Relaxed structures: MnFe3Si4

In MnFe3Si4, one Si atom in 16 (next to 6 Fe, 1 Mn and 6 Si) was replaced by Ga or Ge. All runs used one cell of 32 atoms, in which the atoms and the lattice relaxed.

Ga substituting for Si (next to 6 Fe, 1 Mn and 6 Si) in MnFe3Si4 (R3), 1 in 16, spin-polarized, relaxed in PBEsol:
{"group": "R3", "cell": {"a": 12.505, "c": 7.708}, "sites": [["Fe", "9b", 0.0077, 0.6298, 0.5159], ["Fe", "9b", 0.0087, 0.1334, 0.5209], ["Fe", "9b", 0.0364, 0.212, 0.8486], ["Fe", "9b", 0.1732, 0.4607, 0.8466], ["Ga", "3a", 0, 0, 0.295], ["Mn", "3a", 0, 0, 0.9908], ["Mn", "9b", 0.0003, 0.5002, 0.001], ["Si", "9b", 0.0001, 0.5007, 0.2961], ["Si", "9b", 0.0529, 0.8552, 0.0832], ["Si", "9b", 0.0532, 0.3541, 0.082], ["Si", "9b", 0.1345, 0.1143, 0.7499], ["Si", "9b", 0.1467, 0.6995, 0.084]]}

Ga substituting for Si (next to 6 Fe, 1 Mn and 6 Si) in MnFe3Si4 (R3), 1 in 16, spin-polarized, relaxed in r2SCAN (doubtful):
{"group": "R3", "cell": {"a": 12.604, "c": 7.873}, "sites": [["Fe", "9b", 0.008, 0.6318, 0.5179], ["Fe", "9b", 0.0084, 0.1322, 0.5236], ["Fe", "9b", 0.0337, 0.209, 0.8483], ["Fe", "9b", 0.1723, 0.4619, 0.8495], ["Ga", "3a", 0, 0, 0.2923], ["Mn", "3a", 0, 0, 0.988], ["Mn", "9b", 0.0025, 0.5013, 0.996], ["Si", "9b", 0.0503, 0.3506, 0.08], ["Si", "9b", 0.0509, 0.8514, 0.0811], ["Si", "9b", 0.1383, 0.1202, 0.7521], ["Si", "9b", 0.1492, 0.7019, 0.0819], ["Si", "9b", 0.1652, 0.8313, 0.6329]]}

Ga substituting for Si (next to 6 Fe, 1 Mn and 6 Si) in MnFe3Si4 (R3), 1 in 16, spin-polarized, relaxed in HSE06 (doubtful):
{"group": "R3", "cell": {"a": 12.827, "c": 8.146}, "sites": [["Fe", "9b", 0.0063, 0.6296, 0.5182], ["Fe", "9b", 0.0072, 0.1303, 0.5244], ["Fe", "9b", 0.0381, 0.2112, 0.8517], ["Fe", "9b", 0.1698, 0.4574, 0.8487], ["Ga", "3a", 0, 0, 0.289], ["Mn", "3a", 0, 0, 0.9844], ["Mn", "9b", 0.0023, 0.5018, 0.99], ["Si", "9b", 0.0004, 0.5008, 0.2883], ["Si", "9b", 0.0477, 0.8523, 0.0863], ["Si", "9b", 0.0497, 0.3531, 0.0857], ["Si", "9b", 0.1382, 0.1197, 0.7531], ["Si", "9b", 0.1509, 0.6993, 0.0858]]}

Ge substituting for Si (next to 6 Fe, 1 Mn and 6 Si) in MnFe3Si4 (R3), 1 in 16, spin-polarized, relaxed in PBEsol:
{"group": "R3", "cell": {"a": 12.513, "c": 7.689}, "sites": [["Fe", "9b", 0.0079, 0.1316, 0.5186], ["Fe", "9b", 0.008, 0.6293, 0.5157], ["Fe", "9b", 0.0363, 0.2119, 0.8483], ["Fe", "9b", 0.1735, 0.4618, 0.8475], ["Ge", "3a", 0, 0, 0.2963], ["Mn", "3a", 0, 0, 0.9959], ["Mn", "9b", 0.0005, 0.5005, 0.0005], ["Si", "9b", 0.0001, 0.5001, 0.296], ["Si", "9b", 0.0531, 0.3545, 0.0827], ["Si", "9b", 0.0535, 0.8542, 0.0813], ["Si", "9b", 0.1348, 0.114, 0.7504], ["Si", "9b", 0.1447, 0.6993, 0.0851]]}

Ge substituting for Si (next to 6 Fe, 1 Mn and 6 Si) in MnFe3Si4 (R3), 1 in 16, spin-polarized, relaxed in r2SCAN (doubtful):
{"group": "R3", "cell": {"a": 12.6, "c": 7.844}, "sites": [["Fe", "9b", 0.0079, 0.1317, 0.5207], ["Fe", "9b", 0.0086, 0.6314, 0.5179], ["Fe", "9b", 0.0339, 0.21, 0.8477], ["Fe", "9b", 0.1745, 0.4639, 0.8506], ["Ge", "3a", 0, 0, 0.2942], ["Mn", "3a", 0, 0, 0.9931], ["Mn", "9b", 0.0019, 0.5008, 0.9971], ["Si", "9b", 0.0503, 0.35, 0.0807], ["Si", "9b", 0.0523, 0.8502, 0.0785], ["Si", "9b", 0.1367, 0.1188, 0.7516], ["Si", "9b", 0.1471, 0.7014, 0.0838], ["Si", "9b", 0.1661, 0.8316, 0.6325]]}

Ge substituting for Si (next to 6 Fe, 1 Mn and 6 Si) in MnFe3Si4 (R3), 1 in 16, spin-polarized, relaxed in HSE06 (doubtful):
{"group": "R3", "cell": {"a": 12.867, "c": 8.16}, "sites": [["Fe", "9b", 0.0057, 0.6281, 0.5182], ["Fe", "9b", 0.0065, 0.1304, 0.5224], ["Fe", "9b", 0.0379, 0.2108, 0.8513], ["Fe", "9b", 0.1716, 0.4593, 0.8502], ["Ge", "3a", 0, 0, 0.2893], ["Mn", "3a", 0, 0, 0.9877], ["Mn", "9b", 0.0016, 0.501, 0.9908], ["Si", "9b", 0.0486, 0.3516, 0.0858], ["Si", "9b", 0.0495, 0.8509, 0.0833], ["Si", "9b", 0.1373, 0.1191, 0.7528], ["Si", "9b", 0.1484, 0.6986, 0.088], ["Si", "9b", 0.1665, 0.8326, 0.6217]]}
